Relaxed structures: RbKZnO2

In RbKZnO2, a fraction x of the Rb atoms was replaced by Cs. Every composition used one cell of 10 atoms with 2 of these sites, and the atoms and the lattice relaxed.

RbKZnO2 (started in I4mm), relaxed in rMS-RPBEl (VASP):
{"group": "Fmm2", "cell": {"a": 5.952, "b": 5.964, "c": 13.583}, "sites": [["K", "4a", 0, 0, 0.3329], ["O", "4a", 0, 0, 0.5402], ["O", "4a", 0, 0, 0.7995], ["Rb", "4a", 0, 0, 0.0086], ["Zn", "4a", 0, 0, 0.6698]]}

CsRbK2Zn2O4 (Amm2), relaxed in PBEsol (our DFT code):
{"group": "Amm2", "cell": {"a": 5.758, "b": 5.777, "c": 13.415}, "sites": [["Cs", "2a", 0, 0, 0.0028], ["K", "2a", 0, 0, 0.3329], ["K", "2b", 0.5, 0, 0.835], ["O", "2a", 0, 0, 0.5359], ["O", "2a", 0, 0, 0.7951], ["O", "2b", 0.5, 0, 0.0456], ["O", "2b", 0.5, 0, 0.3054], ["Rb", "2b", 0.5, 0, 0.5083], ["Zn", "2a", 0, 0, 0.6655], ["Zn", "2b", 0.5, 0, 0.1754]]}

CsRbK2Zn2O4 (Amm2), relaxed in r2SCAN+D3(BJ) (our DFT code):
{"group": "Amm2", "cell": {"a": 5.718, "b": 5.741, "c": 13.547}, "sites": [["Cs", "2a", 0, 0, 0.0004], ["K", "2a", 0, 0, 0.333], ["K", "2b", 0.5, 0, 0.8353], ["O", "2a", 0, 0, 0.5365], ["O", "2a", 0, 0, 0.7928], ["O", "2b", 0.5, 0, 0.0487], ["O", "2b", 0.5, 0, 0.3057], ["Rb", "2b", 0.5, 0, 0.5081], ["Zn", "2a", 0, 0, 0.6647], ["Zn", "2b", 0.5, 0, 0.177]]}

CsRbK2Zn2O4 (Amm2), relaxed in rMS-RPBEl (VASP):
{"group": "Amm2", "cell": {"a": 6.088, "b": 6.092, "c": 13.658}, "sites": [["Cs", "2a", 0, 0, 0.0072], ["K", "2a", 0, 0, 0.3315], ["K", "2b", 0.5, 0, 0.8331], ["O", "2a", 0, 0, 0.5368], ["O", "2a", 0, 0, 0.7944], ["O", "2b", 0.5, 0, 0.0454], ["O", "2b", 0.5, 0, 0.3034], ["Rb", "2b", 0.5, 0, 0.5102], ["Zn", "2a", 0, 0, 0.6656], ["Zn", "2b", 0.5, 0, 0.1744]]}

CsRbK2Zn2O4 (Amm2), relaxed in LDA (CP2K):
{"group": "Amm2", "cell": {"a": 5.626, "b": 5.654, "c": 13.348}, "sites": [["Cs", "2a", 0, 0, 0], ["K", "2a", 0, 0, 0.333], ["K", "2b", 0.5, 0, 0.8356], ["O", "2a", 0, 0, 0.5339], ["O", "2a", 0, 0, 0.7938], ["O", "2b", 0.5, 0, 0.0475], ["O", "2b", 0.5, 0, 0.3082], ["Rb", "2b", 0.5, 0, 0.5086], ["Zn", "2a", 0, 0, 0.6639], ["Zn", "2b", 0.5, 0, 0.1776]]}

CsKZnO2 (I4mm), relaxed in r2SCAN (our DFT code):
{"group": "I4mm", "cell": {"a": 4.189, "c": 13.614}, "sites": [["Cs", "2a", 0, 0, 0.0059], ["K", "2a", 0, 0, 0.3343], ["O", "2a", 0, 0, 0.5425], ["O", "2a", 0, 0, 0.7981], ["Zn", "2a", 0, 0, 0.6702]]}

CsKZnO2 (I4mm), relaxed in PBEsol (our DFT code):
{"group": "I4mm", "cell": {"a": 4.165, "c": 13.468}, "sites": [["Cs", "2a", 0, 0, 0.0065], ["K", "2a", 0, 0, 0.334], ["O", "2a", 0, 0, 0.541], ["O", "2a", 0, 0, 0.7995], ["Zn", "2a", 0, 0, 0.6701]]}

CsKZnO2 (I4mm), relaxed in r2SCAN+D3(BJ) (our DFT code):
{"group": "I4mm", "cell": {"a": 4.131, "c": 13.679}, "sites": [["Cs", "2a", 0, 0, 0.0045], ["K", "2a", 0, 0, 0.3334], ["O", "2a", 0, 0, 0.544], ["O", "2a", 0, 0, 0.7982], ["Zn", "2a", 0, 0, 0.6709]]}

CsKZnO2 (started in I4mm), relaxed in rMS-RPBEl (VASP):
{"group": "Fmm2", "cell": {"a": 6.209, "b": 6.219, "c": 13.723}, "sites": [["Cs", "4a", 0, 0, 0.0094], ["K", "4a", 0, 0, 0.332], ["O", "4a", 0, 0, 0.5416], ["O", "4a", 0, 0, 0.7982], ["Zn", "4a", 0, 0, 0.6699]]}
